Relaxed structures: Ru4Si3Ge

A uniaxial stress strained Ru4Si3Ge along [1-100]. Positive strain is tensile. Indices refer to the conventional cell of the ordered crystal (R3). On the cubic axes of the simpler crystal in which Ge and Si aren't told apart, [1-100] is of the type <211>. The atoms and the rest of the lattice relaxed, so that the only stress is the imposed one.

Ru4Si3Ge (R3), -2.4% uniaxial strain along [1-100], relaxed in HSE06 (our DFT code):
8
Lattice="1.8861 2.7716 -3.3522 -3.7327 2.744 -0.0008 1.8872 2.7711 3.3524" pbc="T T T"
Si -2.132 4.354 -1.703
Ru 0.055 5.204 -1.671
Si 2.503 4.393 -1.092
Ru 0.013 0.988 -0.017
Ge 0.022 3.403 0
Ru -1.402 5.192 0.833
Ru 1.433 5.221 0.857
Si -0.33 4.393 2.791

Ru4Si3Ge (R3), -2.4% uniaxial strain along [1-100], relaxed in PBEsol (VASP):
8
Lattice="1.8896 2.7764 -3.3594 -3.7367 2.7461 -0.0013 1.8915 2.7758 3.3599" pbc="T T T"
Si -2.126 4.361 -1.707
Ru 0.075 5.218 -1.672
Si 2.507 4.404 -1.088
Ru 0.014 0.969 -0.016
Ge 0.023 3.402 -0.003
Ru -1.408 5.203 0.818
Ru 1.427 5.235 0.873
Si -0.335 4.4 2.793

Ru4Si3Ge (R3), -2.4% uniaxial strain along [1-100], relaxed in r2SCAN (our DFT code):
8
Lattice="1.8965 2.7865 -3.3701 -3.7489 2.7557 -0.0009 1.8975 2.7857 3.37" pbc="T T T"
Si -2.138 4.373 -1.716
Ru 0.061 5.232 -1.678
Si 2.521 4.417 -1.097
Ru 0.014 0.989 -0.017
Ge 0.025 3.42 -0.003
Ru -1.406 5.217 0.834
Ru 1.44 5.249 0.863
Si -0.336 4.415 2.81

Ru4Si3Ge (R3), -1.2% uniaxial strain along [1-100], relaxed in HSE06 (our DFT code):
8
Lattice="1.9031 2.7603 -3.3379 -3.7853 2.7456 -0.0003 1.9034 2.7598 3.3377" pbc="T T T"
Si -2.173 4.357 -1.691
Ru 0.034 5.19 -1.67
Si 2.532 4.377 -1.086
Ru 0.007 0.985 -0.009
Ge 0.012 3.396 0
Ru -1.426 5.183 0.828
Ru 1.437 5.199 0.851
Si -0.338 4.377 2.774

Ru4Si3Ge (R3), -1.2% uniaxial strain along [1-100], relaxed in PBEsol (VASP):
8
Lattice="1.9064 2.764 -3.3442 -3.79 2.7478 -0.0005 1.9069 2.7633 3.344" pbc="T T T"
Si -2.168 4.363 -1.695
Ru 0.053 5.202 -1.671
Si 2.535 4.386 -1.082
Ru 0.007 0.967 -0.008
Ge 0.013 3.394 -0.001
Ru -1.434 5.194 0.812
Ru 1.429 5.211 0.867
Si -0.343 4.383 2.775

Ru4Si3Ge (R3), -1.2% uniaxial strain along [1-100], relaxed in r2SCAN (our DFT code):
8
Lattice="1.913 2.7745 -3.3551 -3.8023 2.7577 -0.0004 1.9132 2.7737 3.3546" pbc="T T T"
Si -2.181 4.376 -1.704
Ru 0.039 5.216 -1.677
Si 2.549 4.4 -1.091
Ru 0.007 0.987 -0.009
Ge 0.014 3.413 -0.001
Ru -1.432 5.208 0.829
Ru 1.443 5.225 0.856
Si -0.343 4.398 2.792

Ru4Si3Ge (R3), +1.2% uniaxial strain along [1-100], relaxed in HSE06 (our DFT code):
8
Lattice="1.9344 2.7367 -3.3095 -3.8923 2.7537 0.0003 1.9347 2.7378 3.3106" pbc="T T T"
Si -2.258 4.367 -1.666
Ru -0.011 5.165 -1.668
Si 2.591 4.344 -1.069
Ru -0.006 0.98 0.009
Ge -0.015 3.384 -0.001
Ru -1.478 5.172 0.82
Ru 1.44 5.155 0.84
Si -0.356 4.345 2.74

Ru4Si3Ge (R3), +1.2% uniaxial strain along [1-100], relaxed in PBEsol (VASP):
8
Lattice="1.9363 2.7381 -3.3131 -3.8985 2.7568 0.0003 1.9368 2.7396 3.3146" pbc="T T T"
Si -2.256 4.374 -1.669
Ru 0.007 5.174 -1.668
Si 2.591 4.349 -1.064
Ru -0.007 0.961 0.009
Ge -0.016 3.381 0.001
Ru -1.489 5.183 0.804
Ru 1.429 5.164 0.857
Si -0.36 4.352 2.738

Ru4Si3Ge (R3), +1.2% uniaxial strain along [1-100], relaxed in r2SCAN (our DFT code):
8
Lattice="1.9426 2.7491 -3.3248 -3.9115 2.7682 0.0004 1.9429 2.7504 3.3261" pbc="T T T"
Si -2.272 4.39 -1.678
Ru -0.01 5.189 -1.675
Si 2.606 4.364 -1.073
Ru -0.007 0.983 0.009
Ge -0.017 3.401 0.001
Ru -1.487 5.198 0.822
Ru 1.443 5.179 0.846
Si -0.36 4.366 2.755

Ru4Si3Ge (R3), +2.4% uniaxial strain along [1-100], relaxed in HSE06 (our DFT code):
8
Lattice="1.9487 2.7243 -3.2951 -3.9464 2.7597 0.0004 1.9502 2.7273 3.2985" pbc="T T T"
Si -2.302 4.375 -1.653
Ru -0.034 5.153 -1.667
Si 2.62 4.327 -1.059
Ru -0.013 0.978 0.018
Ge -0.031 3.379 -0.001
Ru 1.44 5.133 0.836
Ru -1.504 5.169 0.818
Si -0.366 4.331 2.724

Ru4Si3Ge (R3), +2.4% uniaxial strain along [1-100], relaxed in PBEsol (VASP):
8
Lattice="1.9495 2.7245 -3.2972 -3.9538 2.7642 0.0004 1.9514 2.7282 3.3013" pbc="T T T"
Si -2.303 4.383 -1.656
Ru -0.018 5.162 -1.667
Si 2.619 4.33 -1.052
Ru -0.013 0.959 0.018
Ge -0.035 3.375 0.001
Ru -1.518 5.181 0.802
Ru 1.427 5.141 0.853
Si -0.37 4.337 2.72

Ru4Si3Ge (R3), +2.4% uniaxial strain along [1-100], relaxed in r2SCAN (our DFT code):
8
Lattice="1.9558 2.7357 -3.3095 -3.9672 2.7763 0.0006 1.9571 2.7391 3.313" pbc="T T T"
Si -2.32 4.401 -1.664
Ru -0.036 5.178 -1.674
Si 2.634 4.344 -1.061
Ru -0.013 0.981 0.018
Ge -0.037 3.396 0.001
Ru -1.516 5.197 0.82
Ru 1.441 5.156 0.841
Si -0.37 4.351 2.736

Ru4Si3Ge (R3), +2.4% uniaxial strain along [1-100], other dimensions held, relaxed in HSE06 (our DFT code):
8
Lattice="1.9653 2.7483 -3.3242 -3.9306 2.7483 0 1.9653 2.7483 3.3242" pbc="T T T"
Si -2.277 4.369 -1.673
Ru -0.011 5.171 -1.676
Si 2.638 4.362 -1.08
Ru -0.006 0.99 0.01
Ge -0.002 3.396 0.001
Ru -1.476 5.173 0.831
Ru 1.477 5.166 0.833
Si -0.343 4.352 2.755

Ru4Si3Ge (R3), +2.4% uniaxial strain along [1-100], other dimensions held, relaxed in PBEsol (VASP):
8
Lattice="1.9681 2.7514 -3.3289 -3.9362 2.7514 0 1.9681 2.7514 3.3289" pbc="T T T"
Si -2.275 4.376 -1.677
Ru 0.006 5.182 -1.677
Si 2.639 4.369 -1.076
Ru -0.006 0.973 0.009
Ge -0.002 3.395 0.002
Ru -1.486 5.185 0.816
Ru 1.469 5.177 0.849
Si -0.346 4.36 2.753

Ru4Si3Ge (R3), +2.4% uniaxial strain along [1-100], other dimensions held, relaxed in r2SCAN (our DFT code):
8
Lattice="1.9746 2.7619 -3.3399 -3.9491 2.7619 0 1.9746 2.7619 3.3399" pbc="T T T"
Si -2.291 4.391 -1.685
Ru -0.012 5.196 -1.683
Si 2.654 4.383 -1.085
Ru -0.006 0.995 0.009
Ge -0.002 3.414 0.003
Ru -1.483 5.199 0.834
Ru 1.484 5.192 0.837
Si -0.345 4.373 2.77
